Computed properties of VNbSe4 (P21/c)

VNbSe4 was derived from VNbO4 (P21; itself made from VO2 by substitution) by replacing O by Se.

How was it computed?
Our DFT code relaxed the cell in r2SCAN, with our DFT code's soft PAW datasets, plane waves to 500 eV, Gaussian smearing of 0.1 eV. That geometry also served for LDA (VASP). A copy was also relaxed with PBEsol (our DFT code).

Computing times, on virtual CPUs of a shared Intel Xeon (Granite Rapids) server
Method | k-points | One run
r2SCAN (our DFT code) | 5×6×5 | 87 s on 16 CPUs
r2SCAN (VASP) | 5×6×5 | not given
PBEsol (our DFT code) | 5×6×5 | 2.8 min on 8 CPUs
LDA (VASP) | 5×6×5 | not given
r2SCAN+D3(BJ)-ATM (our DFT code) | 5×6×5 | 98 s on 6 CPUs
HSE06+D3(BJ) (our DFT code) | 3×3×3 | 6.6 min on 8 CPUs
One run is the wall time to compute the 12-atom cell from scratch, at fixed geometry with those k-points, plus any analysis of its bands, orbitals and charges, which differs between methods.

r2SCAN tends to overstate a metal's moments. The density of states is a broadened average over interpolated bands, and can be 20% or more from the value at the Fermi level itself. Bulk VNbSe4 was computed with parallel spins. At its relaxed geometry under PBEsol, the lower of two antiparallel starts ends about 20 meV per magnetic atom higher, and no other order was tried. That test may not hold for r2SCAN, which finds much larger moments.

Where are the atoms?
The crystal is monoclinic (P21/c). Its primitive cell in fractional coordinates:
a, b, c = 6.643, 6.427, 6.658 Å; α, β, γ = 90°, 115.75°, 90°
Se 0.1126 0.3544 0.1413
Se 0.8874 0.8544 0.8587
Se 0.3903 0.649 0.8643
Se 0.6097 0.149 0.1357
Se 0.3903 0.851 0.3643
Se 0.6097 0.351 0.6357
Se 0.1126 0.1456 0.6413
Se 0.8874 0.6456 0.3587
V 0.5 0.5 0.25
V 0.5 0 0.75
Nb 0 0.5 0.75
Nb 0 0 0.25

What does the calculation predict?
Property | r2SCAN | PBEsol | LDA
Formation energy (eV/atom) | −0.807 | −0.655 | n/a
Spin moment per atom (μB) | 0.33 | 0.26 | 0.28
Volume per atom (Å³) | 21.34 | 19.89 | n/a
Density of states within 0.4 eV of E_F (states/eV per atom) | 0.43 | 0.62 | 0.69

It has no band gap in r2SCAN, and the states at the Fermi level are mainly V d, Se p and Nb d.